Relaxed structures from a DFT study of N on Se's site in As2Se3 (C2/m)

They can include metastable forms and reference structures, such as a clean host or a free molecule. Learned potentials proposed many of the starting structures, and made any amorphous part.

A periodic cell (As20NSe29, net moment 1 μB), relaxed in DD-RSH-CAM:
50
Lattice="-0.8078 0 9.4708 6.8407 -9.333 0.0162 6.8407 9.333 0.0162" pbc="T T T"
N 2.581 -0.001 0.073
Se 4.975 -5.6 0.3
Se 5.114 -1.88 0.28
Se 11.766 0.002 0.324
Se 5.109 1.89 0.283
Se 4.974 5.605 0.296
As 2.784 -1.585 1.178
As 2.78 1.583 1.178
As 9.474 0.001 1.276
As 9.544 -3.803 1.359
As 9.546 3.807 1.36
Se 7.099 -7.517 2.723
Se 7.062 -3.788 2.719
Se 7.02 0.001 2.723
Se 7.06 3.789 2.718
Se 7.101 7.514 2.723
Se 3.47 -3.722 3.173
Se 10.221 -1.885 3.154
Se 10.22 1.886 3.151
Se 3.471 3.723 3.174
Se 3.474 -0.001 3.335
As 8 -1.889 4.042
As 8 1.888 4.041
As 8.076 -5.667 4.05
As 1.2 -0.001 4.106
As 8.074 5.664 4.05
As 4.801 -5.582 5.394
As 4.806 -1.847 5.449
As 4.803 1.852 5.446
As 4.797 5.585 5.39
As 11.709 0.002 5.459
Se 9.416 -3.743 6.328
Se 2.575 -1.885 6.322
Se 9.456 0.003 6.27
Se 2.572 1.89 6.32
Se 9.419 3.749 6.329
Se 5.798 -3.749 6.741
Se 5.794 3.752 6.739
Se 5.793 -7.46 6.779
Se 5.759 0.004 6.799
Se 5.79 7.463 6.777
As 3.309 -3.725 8.126
As 3.307 3.723 8.127
As 10.141 -1.889 8.183
As 10.144 1.888 8.184
As 3.259 0 8.405
Se 7.894 -5.739 9.166
Se 7.854 -1.886 9.176
Se 7.856 1.881 9.177
Se 7.896 5.737 9.164

A periodic cell (As20NSe29, charge -1), relaxed in DD-RSH-CAM:
50
Lattice="-0.8078 0 9.4708 6.8407 -9.333 0.0162 6.8407 9.333 0.0162" pbc="T T T"
N 2.571 0.001 0.092
Se 4.966 -5.607 0.287
Se 5.099 -1.903 0.292
Se 11.762 -0.001 0.316
Se 5.099 1.906 0.291
Se 4.965 5.612 0.283
As 2.773 -1.575 1.183
As 2.772 1.579 1.183
As 9.534 -3.803 1.345
As 9.462 0.003 1.267
As 9.535 3.809 1.345
Se 7.085 -3.796 2.736
Se 7.027 0 2.75
Se 7.085 3.798 2.738
Se 7.105 -7.51 2.767
Se 7.102 7.51 2.767
Se 3.493 -3.72 3.155
Se 10.237 -1.885 3.152
Se 10.235 1.888 3.15
Se 3.497 3.719 3.16
Se 3.482 0.001 3.317
As 8.114 -5.658 4.077
As 8.028 -1.886 4.058
As 1.217 -0.001 4.13
As 8.026 1.885 4.057
As 8.112 5.661 4.078
As 4.765 -5.579 5.361
As 4.795 -1.846 5.447
As 11.686 0 5.442
As 4.793 1.847 5.445
As 4.76 5.58 5.357
Se 9.43 0.003 6.239
Se 9.387 -3.749 6.305
Se 2.559 -1.901 6.286
Se 2.558 1.903 6.287
Se 9.391 3.749 6.307
Se 5.771 -3.76 6.722
Se 5.768 3.762 6.718
Se 5.765 -7.458 6.76
Se 5.753 0.001 6.81
Se 5.765 7.457 6.759
As 3.283 -3.722 8.127
As 3.283 3.72 8.126
As 10.128 -1.889 8.179
As 10.127 1.886 8.183
As 3.256 0 8.412
Se 7.878 -5.71 9.152
Se 7.838 -1.889 9.177
Se 7.836 1.885 9.175
Se 7.878 5.712 9.151
